Relaxed structures: ZnGa2SeSTe2

Biaxial strain was applied to ZnGa2SeSTe2 in the (100) plane. Positive strain is tensile. Indices refer to the conventional cell of the ordered crystal (P1). The atoms and the rest of the lattice relaxed, so that the only stress is the imposed one.

ZnGa2SeSTe2 (P1), -1% biaxial strain in the (100) plane, relaxed in r2SCAN (our DFT code):
7
Lattice="0.0759 2.5159 5.1417 -5.7376 -0.0033 -0.0034 2.6389 -6.2619 -0.0307" pbc="T T T"
Te 1.003 -4.251 0.512
Ga -3.09 -2.434 1.415
Se -4.535 -0.573 1.996
Ga -0.493 -4.93 2.554
S -1.752 -3.102 3.184
Te -1.516 0.484 4.447
Zn 2.683 -3.737 5.049

ZnGa2SeSTe2 (P1), -1% biaxial strain in the (100) plane, relaxed in PBEsol (our DFT code):
7
Lattice="0.0766 2.4843 5.0778 -5.6695 0.0004 -0.0069 2.6115 -6.2069 -0.018" pbc="T T T"
Te 0.973 -4.211 0.472
Ga -3.05 -2.409 1.403
Se -4.525 -0.577 2.005
Ga -0.485 -4.888 2.534
S -1.697 -3.037 3.176
Te -1.461 0.436 4.375
Zn 2.662 -3.717 4.996

ZnGa2SeSTe2 (P1), -1% biaxial strain in the (100) plane, relaxed in LDA (CP2K):
7
Lattice="0.0731 2.4618 5.0332 -5.6181 0.0095 -0.0082 2.5977 -6.1687 -0.0106" pbc="T T T"
Te 0.968 -4.191 0.466
Ga -3.018 -2.388 1.398
Se -4.499 -0.573 1.994
Ga -0.479 -4.856 2.521
S -1.662 -3.002 3.158
Te -1.444 0.426 4.332
Zn 2.652 -3.701 4.954

ZnGa2SeSTe2 (P1), -2% biaxial strain in the (100) plane, relaxed in r2SCAN (our DFT code):
7
Lattice="0.0808 2.5065 5.1906 -5.6796 -0.0031 -0.0093 2.6123 -6.1982 -0.0462" pbc="T T T"
Te 0.988 -4.209 0.513
Ga -3.054 -2.402 1.419
Se -4.512 -0.565 2.005
Ga -0.486 -4.878 2.566
S -1.718 -3.041 3.194
Te -1.493 0.483 4.483
Zn -3.005 -3.684 5.061

ZnGa2SeSTe2 (P1), -2% biaxial strain in the (100) plane, relaxed in PBEsol (our DFT code):
7
Lattice="0.0822 2.4764 5.1281 -5.6123 0.0005 -0.0135 2.5852 -6.1438 -0.0348" pbc="T T T"
Te 0.96 -4.169 0.473
Ga -3.014 -2.377 1.408
Se -4.504 -0.57 2.014
Ga -0.48 -4.837 2.544
S -1.661 -2.974 3.185
Te -1.44 0.437 4.412
Zn -2.957 -3.661 5.003

ZnGa2SeSTe2 (P1), -2% biaxial strain in the (100) plane, relaxed in LDA (CP2K):
7
Lattice="0.0785 2.4536 5.0835 -5.5613 0.0095 -0.0145 2.5716 -6.1059 -0.0271" pbc="T T T"
Te 0.955 -4.15 0.467
Ga -2.983 -2.356 1.402
Se -4.476 -0.566 2.002
Ga -0.474 -4.805 2.531
S -1.628 -2.941 3.168
Te -1.424 0.428 4.369
Zn -2.915 -3.637 4.962

ZnGa2SeSTe2 (P1), -3% biaxial strain in the (100) plane, relaxed in r2SCAN (our DFT code):
7
Lattice="0.0854 2.4957 5.24 -5.6217 -0.0031 -0.015 2.5857 -6.1349 -0.0599" pbc="T T T"
Te 0.973 -4.168 0.517
Ga -3.018 -2.37 1.424
Se -4.488 -0.558 2.014
Ga -0.48 -4.828 2.58
S -1.685 -2.981 3.207
Te -1.472 0.481 4.52
Zn -2.955 -3.63 5.078

ZnGa2SeSTe2 (P1), -3% biaxial strain in the (100) plane, relaxed in PBEsol (our DFT code):
7
Lattice="0.0876 2.4663 5.1787 -5.555 0.0005 -0.0199 2.5588 -6.0811 -0.0489" pbc="T T T"
Te 0.947 -4.129 0.477
Ga -2.978 -2.345 1.413
Se -4.482 -0.562 2.021
Ga -0.475 -4.787 2.558
S -1.627 -2.914 3.198
Te -1.419 0.436 4.45
Zn -2.905 -3.608 5.02

ZnGa2SeSTe2 (P1), -3% biaxial strain in the (100) plane, relaxed in LDA (CP2K):
7
Lattice="0.0836 2.4438 5.1343 -5.5046 0.0095 -0.0205 2.5454 -6.0436 -0.0417" pbc="T T T"
Te 0.942 -4.11 0.471
Ga -2.947 -2.325 1.408
Se -4.454 -0.558 2.01
Ga -0.469 -4.755 2.544
S -1.594 -2.882 3.18
Te -1.404 0.428 4.408
Zn -2.864 -3.584 4.98

ZnGa2SeSTe2 (P1), -3% biaxial strain in the (100) plane, other dimensions held, relaxed in r2SCAN (our DFT code):
7
Lattice="0.0692 2.4492 5.0933 -5.6217 -0.0032 0.0025 2.5856 -6.1353 -0.013" pbc="T T T"
Te 0.963 -4.177 0.501
Ga -3.027 -2.384 1.42
Se -4.496 -0.576 2.012
Ga -0.487 -4.84 2.552
S -1.684 -3 3.184
Te -1.478 0.431 4.402
Zn -2.976 -3.686 5.006

ZnGa2SeSTe2 (P1), -3% biaxial strain in the (100) plane, other dimensions held, relaxed in PBEsol (our DFT code):
7
Lattice="0.0689 2.4178 5.0288 -5.555 0.0004 0.0001 2.5587 -6.0815 -0.0006" pbc="T T T"
Te 0.935 -4.14 0.461
Ga -2.988 -2.359 1.411
Se -4.491 -0.582 2.024
Ga -0.484 -4.8 2.53
S -1.626 -2.933 3.176
Te -1.429 0.386 4.33
Zn -2.927 -3.664 4.948

ZnGa2SeSTe2 (P1), -3% biaxial strain in the (100) plane, other dimensions held, relaxed in LDA (CP2K):
7
Lattice="0.0658 2.3948 4.9835 -5.5046 0.0093 -0.0014 2.5453 -6.0441 0.0078" pbc="T T T"
Te 0.931 -4.12 0.457
Ga -2.957 -2.339 1.406
Se -4.463 -0.579 2.011
Ga -0.477 -4.77 2.516
S -1.592 -2.902 3.157
Te -1.414 0.378 4.288
Zn -2.885 -3.64 4.906
